Relaxed structures: Ba2ZnAl2

Films of Ba2ZnAl2 with (010) faces were cut to different thicknesses. Each has the bulk's composition, and bare surfaces. Indices refer to the conventional cell of the ordered crystal (Immm). The in-plane lattice was held at the bulk's, and all atoms relaxed.

The (010) surface of Ba2ZnAl2 (Immm), 6.8 Å film, relaxed in PBEsol:
10
Lattice="10.2915 0 0 0 4.3127 0 0 0 19.1165" pbc="T T F"
Al 5.146 2.159 6.969
Ba 2.007 2.155 7.804
Ba 8.284 2.155 7.804
Zn 5.146 0.002 8.319
Al 0 4.311 9.441
Al 5.146 2.159 9.675
Zn 0 2.154 10.797
Ba 3.139 0.002 11.312
Ba 7.153 0.002 11.312
Al 0 4.31 12.147

The (010) surface of Ba2ZnAl2 (Immm), 10.3 Å film, relaxed in PBEsol:
15
Lattice="10.2915 0 0 0 4.3127 0 0 0 22.5381" pbc="T T F"
Al 5.146 2.157 6.693
Zn 5.146 0 8.023
Ba 1.97 2.157 7.978
Ba 8.321 2.157 7.978
Al 5.146 2.157 9.375
Al 0 0 9.87
Ba 3.242 0 11.269
Ba 7.049 0 11.269
Zn 0 2.157 11.269
Al 0 0 12.668
Al 5.146 2.157 13.163
Zn 5.146 0 14.515
Ba 1.97 2.157 14.561
Ba 8.321 2.157 14.561
Al 5.146 2.157 15.845

The (010) surface of Ba2ZnAl2 (Immm), 13.7 Å film, relaxed in PBEsol:
20
Lattice="10.2915 0 0 0 4.3127 0 0 0 25.9596" pbc="T T F"
Al 5.146 2.181 6.761
Ba 2.01 2.137 7.988
Ba 8.281 2.137 7.988
Zn 5.146 0.019 8.102
Al 5.146 2.175 9.451
Al 0 4.296 9.743
Zn 0 2.141 11.134
Ba 3.292 0.014 11.38
Ba 6.999 0.014 11.38
Al 0 4.296 12.472
Al 5.146 2.174 13.487
Ba 1.853 2.143 14.579
Ba 8.438 2.143 14.579
Zn 5.146 0.016 14.826
Al 5.146 2.174 16.216
Al 0 4.294 16.508
Zn 0 2.138 17.857
Ba 3.135 0.02 17.971
Ba 7.156 0.02 17.971
Al 0 4.289 19.199
